Relaxed structures: Hf8Zn11GaAl12

A second Ga atom was put on Zn sites at different distances from the first, in Ga-doped Hf2Zn3Al3. All runs used one cell of 32 atoms, in which the atoms and the lattice relaxed.

Hf8Zn11GaAl12 (Fmmm), relaxed in r2SCAN:
{"group": "Fmmm", "cell": {"a": 8.058, "b": 16.009, "c": 16.115}, "sites": [["Al", "8c", 0, 0.25, 0.25], ["Al", "8h", 0, 0.249, 0.5], ["Al", "16j", 0.25, 0.25, 0.1247], ["Al", "16n", 0.2453, 0, 0.3735], ["Ga", "4a", 0, 0, 0], ["Hf", "16k", 0.25, 0.126, 0.25], ["Hf", "16o", 0.2473, 0.1245, 0], ["Zn", "4b", 0, 0, 0.5], ["Zn", "8i", 0, 0, 0.2487], ["Zn", "16m", 0, 0.1246, 0.3753], ["Zn", "16m", 0, 0.1253, 0.1266]]}

Hf8Zn11GaAl12 (Fmmm), relaxed in PBEsol:
{"group": "Fmmm", "cell": {"a": 8.016, "b": 15.942, "c": 16.054}, "sites": [["Al", "8c", 0, 0.25, 0.25], ["Al", "8h", 0, 0.2491, 0.5], ["Al", "16j", 0.25, 0.25, 0.1247], ["Al", "16n", 0.245, 0, 0.3735], ["Ga", "4a", 0, 0, 0], ["Hf", "16k", 0.25, 0.1259, 0.25], ["Hf", "16o", 0.2474, 0.1244, 0], ["Zn", "4b", 0, 0, 0.5], ["Zn", "8i", 0, 0, 0.2485], ["Zn", "16m", 0, 0.1244, 0.3753], ["Zn", "16m", 0, 0.1249, 0.1265]]}

Hf4Zn5GaAl6 (Cm), close pair, relaxed in r2SCAN:
{"group": "Cm", "cell": {"a": 16.028, "b": 8.045, "c": 11.368, "beta": 134.8}, "sites": [["Al", "2a", 0.0011, 0.5, 0.9979], ["Al", "2a", 0.2501, 0, 0.5006], ["Al", "2a", 0.2525, 0.5, 0.5023], ["Al", "2a", 0.4985, 0.5, 0.9992], ["Al", "4b", 0.1239, 0.2551, 0.747], ["Al", "4b", 0.1264, 0.2469, 0.2495], ["Al", "4b", 0.375, 0.25, 0.7506], ["Al", "4b", 0.375, 0.2597, 0.2528], ["Ga", "2a", 0.0013, 0.5, 0.2533], ["Ga", "2a", 0.2464, 0, 0.9961], ["Hf", "4b", 0.1248, 0.2522, 0.4974], ["Hf", "4b", 0.1252, 0.2476, 0.9992], ["Hf", "4b", 0.3745, 0.2499, 0.5008], ["Hf", "4b", 0.3758, 0.2451, 0.0027], ["Zn", "2a", 0, 0, 0.2495], ["Zn", "2a", 0.0006, 0.5, 0.7507], ["Zn", "2a", 0.0025, 0, 0.5044], ["Zn", "2a", 0.2483, 0, 0.7457], ["Zn", "2a", 0.2486, 0.5, 0.2495], ["Zn", "2a", 0.2497, 0.5, 0.9987], ["Zn", "2a", 0.2508, 0.5, 0.7519], ["Zn", "2a", 0.2523, 0, 0.2531], ["Zn", "2a", 0.4979, 0.5, 0.7467], ["Zn", "2a", 0.4985, 0, 0.5003]]}

Hf4Zn5GaAl6 (Cm), close pair, relaxed in PBEsol:
{"group": "Cm", "cell": {"a": 15.961, "b": 8.007, "c": 11.322, "beta": 134.79}, "sites": [["Al", "2a", 0.0011, 0.5, 0.9979], ["Al", "2a", 0.2501, 0, 0.5007], ["Al", "2a", 0.2524, 0.5, 0.5022], ["Al", "2a", 0.4985, 0.5, 0.9991], ["Al", "4b", 0.1239, 0.2554, 0.747], ["Al", "4b", 0.1264, 0.2469, 0.2495], ["Al", "4b", 0.3749, 0.25, 0.7506], ["Al", "4b", 0.375, 0.2602, 0.2528], ["Ga", "2a", 0.0008, 0.5, 0.2532], ["Ga", "2a", 0.2465, 0, 0.9963], ["Hf", "4b", 0.1247, 0.2522, 0.4975], ["Hf", "4b", 0.1252, 0.2476, 0.9992], ["Hf", "4b", 0.3745, 0.2499, 0.5008], ["Hf", "4b", 0.3758, 0.2452, 0.0026], ["Zn", "2a", 0.0008, 0.5, 0.7507], ["Zn", "2a", 0.0027, 0, 0.5049], ["Zn", "2a", 0.2479, 0, 0.7458], ["Zn", "2a", 0.2487, 0.5, 0.2495], ["Zn", "2a", 0.2497, 0.5, 0.9987], ["Zn", "2a", 0.2505, 0.5, 0.7519], ["Zn", "2a", 0.2528, 0, 0.2531], ["Zn", "2a", 0.4983, 0, 0.4998], ["Zn", "2a", 0.4983, 0.5, 0.7468], ["Zn", "2a", 0.4998, 0.5, 0.2495]]}

Hf4Zn5GaAl6 (Fmmm), middle pair, relaxed in r2SCAN:
{"group": "Fmmm", "cell": {"a": 8.047, "b": 15.994, "c": 16.16}, "sites": [["Al", "8d", 0.25, 0, 0.25], ["Al", "8e", 0.25, 0.25, 0], ["Al", "8f", 0.25, 0.25, 0.25], ["Al", "8g", 0.2395, 0, 0], ["Al", "16m", 0, 0.249, 0.125], ["Ga", "8i", 0, 0, 0.3765], ["Hf", "32p", 0.2473, 0.1248, 0.375], ["Zn", "8h", 0, 0.1256, 0], ["Zn", "8h", 0, 0.127, 0.5], ["Zn", "8i", 0, 0, 0.1265], ["Zn", "16m", 0, 0.1259, 0.2481]]}

Hf4Zn5GaAl6 (Fmmm), middle pair, relaxed in PBEsol:
{"group": "Fmmm", "cell": {"a": 8.006, "b": 15.928, "c": 16.099}, "sites": [["Al", "8d", 0.25, 0, 0.25], ["Al", "8e", 0.25, 0.25, 0], ["Al", "8f", 0.25, 0.25, 0.25], ["Al", "8g", 0.239, 0, 0.5], ["Al", "16m", 0, 0.2491, 0.375], ["Ga", "8i", 0, 0, 0.1233], ["Hf", "32p", 0.2475, 0.1247, 0.125], ["Zn", "8h", 0, 0.1254, 0.5], ["Zn", "8h", 0, 0.1266, 0], ["Zn", "8i", 0, 0, 0.3732], ["Zn", "16m", 0, 0.1255, 0.2518]]}

Hf4Zn5GaAl6 (Cm), far pair, relaxed in r2SCAN:
{"group": "Cm", "cell": {"a": 16.028, "b": 8.044, "c": 11.37, "beta": 134.81}, "sites": [["Al", "2a", 0.0011, 0, 0.0007], ["Al", "2a", 0.0015, 0.5, 0.0022], ["Al", "2a", 0.2494, 0.5, 0.4993], ["Al", "2a", 0.2502, 0, 0.4978], ["Al", "4b", 0.1219, 0.2504, 0.7469], ["Al", "4b", 0.1244, 0.25, 0.2494], ["Al", "4b", 0.3769, 0.253, 0.7506], ["Al", "4b", 0.377, 0.2451, 0.253], ["Ga", "2a", 0.249, 0, 0.7505], ["Ga", "2a", 0.2511, 0.5, 0.0014], ["Hf", "4b", 0.126, 0.2526, 0.0008], ["Hf", "4b", 0.1274, 0.2476, 0.5026], ["Hf", "4b", 0.3732, 0.2502, 0.9974], ["Hf", "4b", 0.3736, 0.25, 0.4992], ["Zn", "2a", 0.0002, 0.5, 0.2509], ["Zn", "2a", 0.0011, 0.5, 0.5014], ["Zn", "2a", 0.0014, 0, 0.2518], ["Zn", "2a", 0.0017, 0, 0.7506], ["Zn", "2a", 0.2494, 0.5, 0.747], ["Zn", "2a", 0.2499, 0, 0.0029], ["Zn", "2a", 0.2499, 0, 0.2495], ["Zn", "2a", 0.2509, 0.5, 0.253], ["Zn", "2a", 0.4955, 0.5, 0.4942], ["Zn", "2a", 0.4969, 0, 0.7469]]}

Hf4Zn5GaAl6 (Cm), far pair, relaxed in PBEsol:
{"group": "Cm", "cell": {"a": 15.961, "b": 8.006, "c": 11.323, "beta": 134.81}, "sites": [["Al", "2a", 0.2498, 0, 0.5022], ["Al", "2a", 0.2506, 0.5, 0.5007], ["Al", "2a", 0.4984, 0.5, 0.9978], ["Al", "2a", 0.4989, 0, 0.9992], ["Al", "4b", 0.123, 0.2448, 0.7469], ["Al", "4b", 0.123, 0.253, 0.2494], ["Al", "4b", 0.3757, 0.25, 0.7506], ["Al", "4b", 0.3782, 0.2505, 0.2531], ["Ga", "2a", 0.2489, 0.5, 0.9984], ["Ga", "2a", 0.2513, 0, 0.2495], ["Hf", "4b", 0.1264, 0.25, 0.5009], ["Hf", "4b", 0.1268, 0.2502, 0.0026], ["Hf", "4b", 0.3727, 0.2476, 0.4974], ["Hf", "4b", 0.3739, 0.2526, 0.9991], ["Zn", "2a", 0, 0, 0.7491], ["Zn", "2a", 0.0028, 0, 0.2531], ["Zn", "2a", 0.0045, 0.5, 0.5059], ["Zn", "2a", 0.2487, 0.5, 0.747], ["Zn", "2a", 0.2498, 0, 0.7505], ["Zn", "2a", 0.2502, 0, 0.9973], ["Zn", "2a", 0.251, 0.5, 0.253], ["Zn", "2a", 0.498, 0, 0.2495], ["Zn", "2a", 0.4988, 0.5, 0.4984], ["Zn", "2a", 0.499, 0, 0.7482]]}
